Relaxed structures: ZnO

The outermost plane of Zn on both faces of a (110) film of ZnO was replaced by Mg, Fe or Ni. The film has 12 atoms in its cell. They relaxed, at the in-plane lattice that an earlier step gave it.

A (110) film of ZnO, about 9 Å thick, relaxed in PBEsol (VASP):
12
Lattice="3.0222 0 0 0 4.2741 0 0 0 20.5412" pbc="T T F"
O 1.511 0 6.545
Zn 1.511 2.137 6.617
Zn 0 0 7.888
O 0 2.137 7.973
O 1.511 0 9.529
Zn 1.511 2.137 9.574
Zn 0 0 10.967
O 0 2.137 11.012
O 1.511 0 12.568
Zn 1.511 2.137 12.654
Zn 0 0 13.924
O 0 2.137 13.996

A (110) film of ZnO, about 9 Å thick, with Mg for the outermost Zn, relaxed in PBEsol (VASP):
12
Lattice="3.0222 0 0 0 4.2741 0 0 0 20.4504" pbc="T T F"
O 1.511 0 6.479
Mg 1.511 2.137 6.649
Zn 0 0 7.837
O 0 2.137 7.921
O 1.511 0 9.478
Zn 1.511 2.137 9.533
Zn 0 0 10.917
O 0 2.137 10.972
O 1.511 0 12.529
Zn 1.511 2.137 12.614
Mg 0 0 13.802
O 0 2.137 13.971

A (110) film of ZnO, about 9 Å thick, with Fe for the outermost Zn, spin-polarized, relaxed in PBEsol (VASP):
12
Lattice="3.0222 0 0 0 4.2741 0 0 0 20.4504" pbc="T T F"
O 1.511 0 6.484
Fe 1.511 2.137 6.541
Zn 0 0 7.851
O 0 2.137 7.955
O 1.511 0 9.465
Zn 1.511 2.137 9.527
Zn 0 0 10.923
O 0 2.137 10.985
O 1.511 0 12.495
Zn 1.511 2.137 12.6
Fe 0 0 13.909
O 0 2.137 13.966

A (110) film of ZnO, about 9 Å thick, with Ni for the outermost Zn, spin-polarized, relaxed in PBEsol (VASP):
12
Lattice="3.0222 0 0 0 4.2741 0 0 0 20.4504" pbc="T T F"
O 1.511 0 6.529
Ni 1.511 2.137 6.655
Zn 0 0 7.821
O 0 2.137 7.93
O 1.511 0 9.49
Zn 1.511 2.137 9.534
Zn 0 0 10.917
O 0 2.137 10.96
O 1.511 0 12.521
Zn 1.511 2.137 12.63
Ni 0 0 13.796
O 0 2.137 13.921
